Crystal record: Co2Sn3O8 (R-3m)

The starting structure is that of Pb3V2O8 (R-3m), with V replaced by Co, and Pb replaced by Sn.

VASP relaxed the atoms and the lattice in PBE+U, with PBE PAW potentials (O, Co, Sn_d), a 520 eV cutoff, Gaussian smearing of 0.05 eV, U = 3.32 eV on Co d and 5×5×5 k-points along the computed cell's own vectors. r2SCAN was run once at that geometry, with no U, from the same starting spins. The spins are collinear and spin–orbit coupling is left out, so no moment has an orbital part. An atom's moment is the part within a sphere round it, so the atoms' moments needn't add up to the cell's. In a test, such moments on V to Ni lay typically 0.2 to 0.4 μB from measured ordered moments. In a test, a search of spin orders like the one below ended with antiparallel spins for three in four known antiferromagnets, and with parallel ones for seven in eight ferromagnets.

Computing times, on virtual CPUs of a shared Intel Xeon server
Method | k-points | Work | Runs | Total CPU time
PBE+U (VASP) | 5×5×5 | 1 cell of 13 atoms, relaxed | 9 | 3.5 h
r2SCAN (VASP) | 5×5×5 | 1 cell of 13 atoms, fixed geometry | 1 | 16 min
A total includes any relaxation, mostly from another method's geometry, and further runs for band edges, spin states, other properties or references, whose cells and meshes can differ.

A machine-learned potential finds that the relaxed structure, once disturbed, distorts and gains about 298 meV per atom or more. The atoms moved far, or the cell changed much in shape, as it relaxed. So its bonds may not be those of the starting structure. In a metal, r2SCAN tends to overstate moments. The PBE+U formation energy is against the pure elements, each relaxed by the same method but with no U on Co. It includes the fitted corrections of Wang et al. (2021) that the Materials Project uses: −0.687 eV for each O and −1.638 eV for each Co. In a test on known compounds, such values lay typically 0.05 eV per atom from measured enthalpies, and over 0.18 in one case of ten. It doesn't show whether the crystal is stable against other compounds.

The crystal is trigonal (R-3m). Its 13-atom cell in JSON:
{"lattice_angstrom": [[3.0174, 5.2263, 0.0], [-3.0174, 5.2263, 0.0], [0.0, -3.4842, 5.4774]], "species": ["O", "O", "O", "O", "O", "O", "O", "O", "Co", "Co", "Sn", "Sn", "Sn"], "fractional": [[0.7088, 0.7088, 0.1265], [0.2912, 0.2912, 0.8735], [0.7594, 0.2004, 0.7192], [0.7594, 0.7594, 0.7192], [0.2004, 0.7594, 0.7192], [0.2406, 0.2406, 0.2808], [0.2406, 0.7996, 0.2808], [0.7996, 0.2406, 0.2808], [0.5942, 0.5942, 0.7827], [0.4058, 0.4058, 0.2173], [0.8222, 0.8222, 0.4667], [0.1778, 0.1778, 0.5333], [0.0, 0.0, 0.0]]}

Spin moments in μB, in the same order of atoms:
PBE+U: 0.03 −0.03 0.04 0.04 0.04 −0.04 −0.04 −0.04 2.67 −2.67 0.05 −0.05 0.00
r2SCAN: 0.04 −0.04 0.05 0.05 0.05 −0.05 −0.05 −0.05 2.61 −2.61 0.05 −0.05 0.00

Property | Method and value
Net spin moment of the 13-atom cell | PBE+U gives 0.00 μB, r2SCAN gives 0.00 μB
Formation energy | PBE+U gives −1.440 eV/atom
Volume | PBE+U gives 13.29 Å³ per atom

In PBE+U the state given has antiparallel spins that cancel, and no gap or one of under 0.1 eV. Its spins started with sizes of 4 μB on Co. The crystal was first relaxed from a start with parallel spins, and two other patterns of signs were then tried at that geometry. The lower lay 14 meV per atom of Co below the first state, so it was relaxed in its turn and is the one given. The first had parallel spins, with a net moment of 6.02 μB for this cell. An order that wasn't tried may lie lower. The relaxation kept the symmetry of the atoms and their starting spins. Any distortions of under 0.02 Å were then averaged out.